Relaxed structures: CdZnO2

In CdZnO2, every O atom was replaced by Se or Te. Each began in the structure of CdZnO2, and the atoms and the lattice relaxed within its symmetry.

CdZnO2 (P3m1), relaxed in LDA (SIESTA):
{"group": "P3m1", "cell": {"a": 3.339, "c": 5.543}, "sites": [["Cd", "1a", 0, 0, 0.4894], ["O", "1a", 0, 0, 0.0986], ["O", "1b", "1/3", "2/3", 0.6527], ["Zn", "1b", "1/3", "2/3", 0.9986]]}

CdZnSe2 (P3m1), relaxed in LDA (SIESTA):
{"group": "P3m1", "cell": {"a": 4.108, "c": 6.784}, "sites": [["Cd", "1a", 0, 0, 0.4916], ["Se", "1a", 0, 0, 0.1074], ["Se", "1b", "1/3", "2/3", 0.6407], ["Zn", "1b", "1/3", "2/3", 0.9997]]}
